Relaxed structures: Mn2Ge

A uniaxial stress strained Mn2Ge along [0001]. Positive strain is tensile. The atoms and the rest of the lattice relaxed, so that the only stress is the imposed one.

Mn2Ge (P63/mmc), spin-polarized, relaxed in LDA (VASP) (doubtful):
{"group": "P6_3/mmc", "cell": {"a": 4.066, "c": 4.872}, "sites": [["Ge", "2d", "1/3", "2/3", 0.75], ["Mn", "2a", 0, 0, 0], ["Mn", "2c", "1/3", "2/3", 0.25]]}

Mn2Ge (P63/mmc), spin-polarized, relaxed in mBEEF (VASP) (doubtful):
{"group": "P6_3/mmc", "cell": {"a": 4.214, "c": 5.29}, "sites": [["Ge", "2d", "1/3", "2/3", 0.75], ["Mn", "2a", 0, 0, 0], ["Mn", "2c", "1/3", "2/3", 0.25]]}

Mn2Ge (P63/mmc), -1% uniaxial strain along [0001], spin-polarized, relaxed in PBEsol (Quantum ESPRESSO):
{"group": "P6_3/mmc", "cell": {"a": 4.119, "c": 4.937}, "sites": [["Ge", "2d", "1/3", "2/3", 0.75], ["Mn", "2a", 0, 0, 0], ["Mn", "2c", "1/3", "2/3", 0.25]]}

Mn2Ge (P63/mmc), -1% uniaxial strain along [0001], spin-polarized, relaxed in mBEEF (VASP) (doubtful):
{"group": "P6_3/mmc", "cell": {"a": 4.22, "c": 5.237}, "sites": [["Ge", "2d", "1/3", "2/3", 0.75], ["Mn", "2a", 0, 0, 0], ["Mn", "2c", "1/3", "2/3", 0.25]]}

Mn2Ge (P63/mmc), -2% uniaxial strain along [0001], spin-polarized, relaxed in PBEsol (Quantum ESPRESSO):
{"group": "P6_3/mmc", "cell": {"a": 4.122, "c": 4.887}, "sites": [["Ge", "2d", "1/3", "2/3", 0.75], ["Mn", "2a", 0, 0, 0], ["Mn", "2c", "1/3", "2/3", 0.25]]}

Mn2Ge (P63/mmc), -2% uniaxial strain along [0001], spin-polarized, relaxed in mBEEF (VASP) (doubtful):
{"group": "P6_3/mmc", "cell": {"a": 4.193, "c": 5.184}, "sites": [["Ge", "2d", "1/3", "2/3", 0.75], ["Mn", "2a", 0, 0, 0], ["Mn", "2c", "1/3", "2/3", 0.25]]}

Mn2Ge (P63/mmc), -3% uniaxial strain along [0001], spin-polarized, relaxed in PBEsol (Quantum ESPRESSO):
{"group": "P6_3/mmc", "cell": {"a": 4.125, "c": 4.837}, "sites": [["Ge", "2d", "1/3", "2/3", 0.75], ["Mn", "2a", 0, 0, 0], ["Mn", "2c", "1/3", "2/3", 0.25]]}

Mn2Ge (P63/mmc), -3% uniaxial strain along [0001], spin-polarized, relaxed in LDA (VASP) (doubtful):
{"group": "P6_3/mmc", "cell": {"a": 4.086, "c": 4.726}, "sites": [["Ge", "2d", "1/3", "2/3", 0.75], ["Mn", "2a", 0, 0, 0], ["Mn", "2c", "1/3", "2/3", 0.25]]}

Mn2Ge (P63/mmc), -3% uniaxial strain along [0001], spin-polarized, relaxed in mBEEF (VASP) (doubtful):
{"group": "P6_3/mmc", "cell": {"a": 4.204, "c": 5.131}, "sites": [["Ge", "2d", "1/3", "2/3", 0.75], ["Mn", "2a", 0, 0, 0], ["Mn", "2c", "1/3", "2/3", 0.25]]}

Mn2Ge (P63/mmc), -3% uniaxial strain along [0001], other dimensions held, spin-polarized, relaxed in PBEsol (Quantum ESPRESSO):
{"group": "P6_3/mmc", "cell": {"a": 4.115, "c": 4.837}, "sites": [["Ge", "2d", "1/3", "2/3", 0.75], ["Mn", "2a", 0, 0, 0], ["Mn", "2c", "1/3", "2/3", 0.25]]}

Mn2Ge (P63/mmc), -3% uniaxial strain along [0001], other dimensions held, spin-polarized, relaxed in mBEEF (VASP) (doubtful):
{"group": "P6_3/mmc", "cell": {"a": 4.214, "c": 5.131}, "sites": [["Ge", "2d", "1/3", "2/3", 0.75], ["Mn", "2a", 0, 0, 0], ["Mn", "2c", "1/3", "2/3", 0.25]]}
